Relaxed structures: TiN

Biaxial strain was applied to TiN in the (111) plane. Positive strain is tensile. The atoms and the rest of the lattice relaxed, so that the only stress is the imposed one.

TiN (Fm-3m), +0.8% biaxial strain in the (111) plane, relaxed in PBEsol (VASP):
{"group": "R-3m", "cell": {"a": 2.998, "c": 7.245}, "sites": [["N", "3b", 0, 0, 0.5], ["Ti", "3a", 0, 0, 0]]}

TiN (Fm-3m), +1.6% biaxial strain in the (111) plane, relaxed in PBEsol (VASP):
{"group": "R-3m", "cell": {"a": 3.022, "c": 7.205}, "sites": [["N", "3b", 0, 0, 0.5], ["Ti", "3a", 0, 0, 0]]}

TiN (Fm-3m), +2.4% biaxial strain in the (111) plane, relaxed in PBEsol (VASP):
{"group": "R-3m", "cell": {"a": 3.046, "c": 7.166}, "sites": [["N", "3b", 0, 0, 0.5], ["Ti", "3a", 0, 0, 0]]}

TiN (Fm-3m), +2.4% biaxial strain in the (111) plane, other dimensions held, relaxed in PBEsol (VASP):
{"group": "R-3m", "cell": {"a": 3.046, "c": 7.285}, "sites": [["N", "3b", 0, 0, 0.5], ["Ti", "3a", 0, 0, 0]]}
